Relaxed structures: FeGa

In FeGa, one Fe atom in 13 (site 1 of 3) was replaced by Si, Pb or Bi. All runs used one cell of 26 atoms, in which the atoms and the lattice relaxed.

Si substituting for Fe (site 1 of 3) in FeGa (R-3m), 1 in 13, spin-polarized, relaxed in r2SCAN:
{"group": "R-3m", "cell": {"a": 12.541, "c": 7.578}, "sites": [["Fe", "18h", 0.0728, 0.1456, 0.2456], ["Fe", "18h", 0.1045, 0.5523, 0.2517], ["Ga", "3b", 0, 0, 0.5], ["Ga", "18f", 0, 0.3921, 0], ["Ga", "18h", 0.0976, 0.5488, 0.593], ["Si", "3a", 0, 0, 0]]}

Si substituting for Fe (site 1 of 3) in FeGa (R-3m), 1 in 13, spin-polarized, relaxed in PBEsol:
{"group": "R-3m", "cell": {"a": 12.313, "c": 7.488}, "sites": [["Fe", "18h", 0.0722, 0.1444, 0.2419], ["Fe", "18h", 0.101, 0.5505, 0.2471], ["Ga", "3b", 0, 0, 0.5], ["Ga", "18f", 0, 0.3909, 0], ["Ga", "18h", 0.0979, 0.5489, 0.5908], ["Si", "3a", 0, 0, 0]]}

Si substituting for Fe (site 1 of 3) in FeGa (R-3m), 1 in 13, spin-polarized, relaxed in r2SCAN+rVV10:
{"group": "R-3m", "cell": {"a": 12.487, "c": 7.551}, "sites": [["Fe", "18h", 0.0729, 0.1459, 0.2453], ["Fe", "18h", 0.1041, 0.5521, 0.251], ["Ga", "3b", 0, 0, 0.5], ["Ga", "18f", 0, 0.3916, 0], ["Ga", "18h", 0.0976, 0.5488, 0.5928], ["Si", "3a", 0, 0, 0]]}

Pb substituting for Fe (site 1 of 3) in FeGa (R-3m), 1 in 13, spin-polarized, relaxed in r2SCAN:
{"group": "R-3m", "cell": {"a": 13.012, "c": 7.566}, "sites": [["Fe", "18h", 0.0777, 0.1554, 0.2626], ["Fe", "18h", 0.1078, 0.5539, 0.2517], ["Ga", "3b", 0, 0, 0.5], ["Ga", "18f", 0, 0.391, 0], ["Ga", "18h", 0.0909, 0.5454, 0.5938], ["Pb", "3a", 0, 0, 0]]}

Pb substituting for Fe (site 1 of 3) in FeGa (R-3m), 1 in 13, spin-polarized, relaxed in PBEsol:
{"group": "R-3m", "cell": {"a": 12.683, "c": 7.508}, "sites": [["Fe", "18h", 0.0776, 0.1551, 0.257], ["Fe", "18h", 0.1032, 0.5516, 0.2493], ["Ga", "3b", 0, 0, 0.5], ["Ga", "18f", 0, 0.3898, 0], ["Ga", "18h", 0.092, 0.546, 0.5908], ["Pb", "3a", 0, 0, 0]]}

Pb substituting for Fe (site 1 of 3) in FeGa (R-3m), 1 in 13, spin-polarized, relaxed in r2SCAN+rVV10:
{"group": "R-3m", "cell": {"a": 12.929, "c": 7.543}, "sites": [["Fe", "18h", 0.0777, 0.1554, 0.2618], ["Fe", "18h", 0.1071, 0.5535, 0.2513], ["Ga", "3b", 0, 0, 0.5], ["Ga", "18f", 0, 0.3904, 0], ["Ga", "18h", 0.091, 0.5455, 0.5936], ["Pb", "3a", 0, 0, 0]]}

Bi substituting for Fe (site 1 of 3) in FeGa (R-3m), 1 in 13, spin-polarized, relaxed in r2SCAN:
{"group": "R-3", "cell": {"a": 13.05, "c": 7.617}, "sites": [["Bi", "3a", 0, 0, 0], ["Fe", "18f", 0.0728, 0.9189, 0.2646], ["Fe", "18f", 0.1084, 0.558, 0.2533], ["Ga", "3b", 0, 0, 0.5], ["Ga", "18f", 0.0026, 0.3972, 0.0002], ["Ga", "18f", 0.082, 0.2491, 0.9253]]}

Bi substituting for Fe (site 1 of 3) in FeGa (R-3m), 1 in 13, spin-polarized, relaxed in PBEsol:
{"group": "R-3", "cell": {"a": 12.761, "c": 7.498}, "sites": [["Bi", "3a", 0, 0, 0], ["Fe", "18f", 0.0748, 0.9205, 0.2583], ["Fe", "18f", 0.105, 0.5546, 0.2516], ["Ga", "3b", 0, 0, 0.5], ["Ga", "18f", 0.0014, 0.3944, 0.999], ["Ga", "18f", 0.0867, 0.5088, 0.5924]]}

Bi substituting for Fe (site 1 of 3) in FeGa (R-3m), 1 in 13, spin-polarized, relaxed in r2SCAN+rVV10:
{"group": "R-3", "cell": {"a": 12.993, "c": 7.574}, "sites": [["Bi", "3a", 0, 0, 0], ["Fe", "18f", 0.0737, 0.9195, 0.2636], ["Fe", "18f", 0.108, 0.5574, 0.2529], ["Ga", "3b", 0, 0, 0.5], ["Ga", "18f", 0.0023, 0.3965, 0.0002], ["Ga", "18f", 0.0829, 0.2487, 0.9258]]}
